Relaxed structures: Ti4O5

The amount of Cd in Ti4O5 was varied, by putting it in place of one Ti atom in cells of 36 and 9 atoms. In each cell the atoms and the lattice relaxed.

Cd substituting for Ti in Ti4O5 (I4/m), 6.25% Cd, relaxed in r2SCAN:
36
Lattice="-6.7544 0.0302 4.133 -6.7544 0.0302 -4.133 0.0302 -6.6262 -4.133" pbc="T T T"
O -7.338 -4.504 -6.19
O -4.528 -5.921 -6.076
Ti -4.907 -5.965 -4.133
Cd -11.523 -5.821 -4.133
O -9.324 -5.38 -4.133
O -2.864 -5.266 -4.133
Ti -7.418 -4.722 -4.133
O -5.434 -3.979 -4.133
O -7.956 -2.619 -4.133
Ti -5.964 -1.974 -4.133
O -6.801 -0.074 -4.133
O -4.528 -5.921 -2.19
Ti -2.539 -5.253 -2.149
O -7.338 -4.504 -2.076
Ti -5.262 -3.797 -2.097
O -10.056 -3.312 -2.104
Ti -1.429 -2.587 -2.116
O -6.195 -1.927 -2.065
Ti -10.903 -1.472 -2.075
Ti -4.149 -1.502 -2.058
O -8.908 -0.639 -2.075
Ti -9.294 -5.223 -1.984
Ti -12.017 -3.767 -2.036
O -3.302 -3.342 -2.029
Ti -8.183 -2.556 -2.017
Ti -7.568 -4.803 0
O -5.589 -3.839 0
O -8.02 -2.693 0
Ti -6.016 -1.848 0
O -10.714 -1.311 0
O -4.016 -1.235 0
Ti -8.693 -0.729 0
Ti -1.941 -0.52 0
O -6.825 0.013 0
O -6.195 -1.927 2.065
O -8.908 -0.639 2.075

Cd substituting for Ti in Ti4O5 (I4/m), 6.25% Cd, relaxed in PBEsol:
36
Lattice="-6.6448 0.0115 4.1416 -6.6448 0.0115 -4.1416 0.0117 -6.5636 -4.1416" pbc="T T T"
O -7.239 -4.52 -6.228
O -4.5 -5.926 -6.112
O -6.675 -6.54 -4.142
Ti -4.807 -5.878 -4.142
Cd -11.303 -5.745 -4.142
O -9.123 -5.314 -4.142
O -2.787 -5.279 -4.142
Ti -7.187 -4.624 -4.142
O -5.175 -3.856 -4.142
O -7.936 -2.664 -4.142
Ti -6 -1.906 -4.142
O -4.5 -5.926 -2.171
Ti -2.537 -5.162 -2.158
Ti -5.266 -3.902 -2.191
O -7.239 -4.52 -2.055
O -9.961 -3.313 -2.102
Ti -1.436 -2.572 -2.096
O -6.04 -1.967 -2.062
Ti -10.651 -1.455 -2.071
Ti -4.006 -1.467 -2.071
O -8.711 -0.607 -2.066
Ti -9.182 -5.15 -1.983
Ti -11.911 -3.891 -1.951
O -3.317 -3.325 -2.039
Ti -8.081 -2.561 -2.046
Ti -7.452 -4.745 0
O -5.527 -3.788 0
O -7.946 -2.694 0
Ti -5.98 -1.836 0
O -10.585 -1.336 0
O -3.993 -1.256 0
Ti -8.558 -0.74 0
Ti -1.938 -0.658 0
O -0.054 -0.042 0
O -6.04 -1.967 2.062
O -8.711 -0.607 2.066

Cd substituting for Ti in Ti4O5 (I4/m), 6.25% Cd, relaxed in HSE12s:
36
Lattice="-6.7291 0.0382 4.0884 -6.7291 0.0382 -4.0884 0.0381 -6.6072 -4.0884" pbc="T T T"
O -7.335 -4.433 -6.132
O -4.508 -5.871 -5.989
Ti -4.923 -5.937 -4.088
Cd -11.479 -5.806 -4.088
O -9.296 -5.413 -4.088
O -2.846 -5.255 -4.088
Ti -7.402 -4.739 -4.088
O -5.445 -3.968 -4.088
O -7.897 -2.615 -4.088
Ti -5.896 -1.985 -4.088
O -6.766 -0.083 -4.088
O -4.508 -5.871 -2.187
Ti -2.516 -5.259 -2.125
Ti -5.214 -3.73 -2.053
O -9.959 -3.287 -2.09
Ti -1.4 -2.52 -2.077
Ti -10.888 -1.479 -2.056
Ti -9.245 -5.221 -1.963
O -7.335 -4.433 -2.045
Ti -11.943 -3.692 -2.035
O -3.229 -3.325 -1.998
Ti -8.129 -2.482 -2.012
O -6.197 -1.893 -2.038
Ti -4.159 -1.517 -2.033
O -8.894 -0.608 -2.04
Ti -7.531 -4.829 0
O -5.556 -3.842 0
O -7.963 -2.697 0
Ti -5.95 -1.864 0
O -10.653 -1.297 0
O -3.996 -1.187 0
Ti -8.679 -0.771 0
Ti -1.92 -0.515 0
O -6.852 -0.022 0
O -6.197 -1.893 2.038
O -8.894 -0.608 2.04

Cd substituting for Ti in Ti4O5 (I4/m), 25% Cd, relaxed in r2SCAN:
9
Lattice="0 0 -4.0189 3.6625 3.5466 2.0095 3.6328 -3.5066 -2.0095" pbc="T T T"
O 2.827 -1.456 -4.019
Ti 5.341 -0.446 -4.019
Ti 2.804 -1.796 -2.009
O 4.835 -0.601 -2.009
O 2.51 1.021 -2.009
Ti 4.473 1.427 -2.009
O 3.617 3.424 -2.009
Cd 2.015 0.685 0
O 4.422 1.45 0

Cd substituting for Ti in Ti4O5 (I4/m), 25% Cd, relaxed in PBEsol:
9
Lattice="0 0 -4.0426 3.5388 3.3775 2.0213 3.6288 -3.4619 -2.0213" pbc="T T T"
O 2.919 -1.443 -4.043
Ti 5.138 -0.521 -4.043
O 7.021 -0.198 -4.043
Ti 2.803 -1.646 -2.021
O 4.827 -0.664 -2.021
O 2.493 0.688 -2.021
Ti 4.396 1.327 -2.021
Cd 1.916 0.667 0
O 4.325 1.366 0
